Tetragonal In3PSb2 from first principles

The starting structure is that of InSb (Pm-3m), with 1/3 of the Sb replaced by P in one ordered arrangement.

Our DFT code relaxed the cell in r2SCAN, with our DFT code's soft PAW datasets, plane waves to 500 eV, Gaussian smearing of 0.1 eV. A copy was also relaxed with the hybrid HSE06 (our DFT code) and PBEsol (our DFT code).

Computing times, on virtual CPUs of a shared Intel Xeon server
Method | k-points | One run
r2SCAN (our DFT code) | 11×11×3 | 69 s on 1 CPU
r2SCAN (VASP) | 11×11×3 | not given
PBEsol (our DFT code) | 11×11×3 | 43 s on 1 CPU
OFR2 (VASP) | 11×11×3 | not given
LAK (VASP) | 11×11×3 | not given
HSE06 (our DFT code) | 9×9×3 | 91 s on 4 CPUs
RPA@r2SCAN (VASP) | n/a | not given
One run is the wall time to compute the 6-atom cell from scratch, at fixed geometry with those k-points, plus any analysis of its bands, orbitals and charges, which differs between methods. The RPA's time for a cell covers about twenty starts of its program, on the primitive cell and several k-meshes, which count as one run.

A machine-learned potential finds that this structure, once disturbed, distorts and gains at least 229 meV per atom. The formation energy's elemental references include orthorhombic P. HSE06 tends to make a metal's bands too wide and its moments too large, so a GGA is often nearer to measurement. The density of states is a broadened average over interpolated bands, and can be 20% or more from the value at the Fermi level itself.

The crystal is tetragonal (P4/mmm). Its primitive cell in JSON:
{"lattice_angstrom": [[3.5004, 0.0, 0.0], [0.0, 3.5004, 0.0], [0.0, 0.0, 12.1385]], "species": ["P", "In", "In", "In", "Sb", "Sb"], "fractional": [[0.5, 0.5, 0.5], [0.0, 0.0, 0.0], [0.0, 0.0, 0.371], [0.0, 0.0, 0.629], [0.5, 0.5, 0.1794], [0.5, 0.5, 0.8206]]}

Formation energy (eV/atom): r2SCAN gives 0.198, HSE06 gives 0.208, PBEsol gives 0.137
Volume per atom (Å³): r2SCAN gives 24.79, HSE06 gives 24.55, PBEsol gives 23.84
Density of states at E_F (states/eV per atom): r2SCAN gives 0.49, HSE06 gives 0.40, PBEsol gives 0.53
Highest phonon at Γ (cm⁻¹): PBEsol gives 118

It has no band gap in r2SCAN, and the states at the Fermi level are mainly Sb p and P p. It has none in HSE06 either.

At 0 K, PBEsol finds no imaginary vibration at the zone centre, though the machine-learned potential MACE-MPA-0 finds it unstable, with imaginary vibration at the zone centre (down to 39i cm⁻¹). In r2SCAN it is unstable against its elements. The RPA's numerical error is about 5 meV per atom in a crystal with a clear gap and 15 in one without, or at times three times that, so it doesn't resolve smaller differences. In RPA@r2SCAN (VASP), at the r2SCAN geometry, this crystal's formation energy from the elements is 0.160 eV/atom.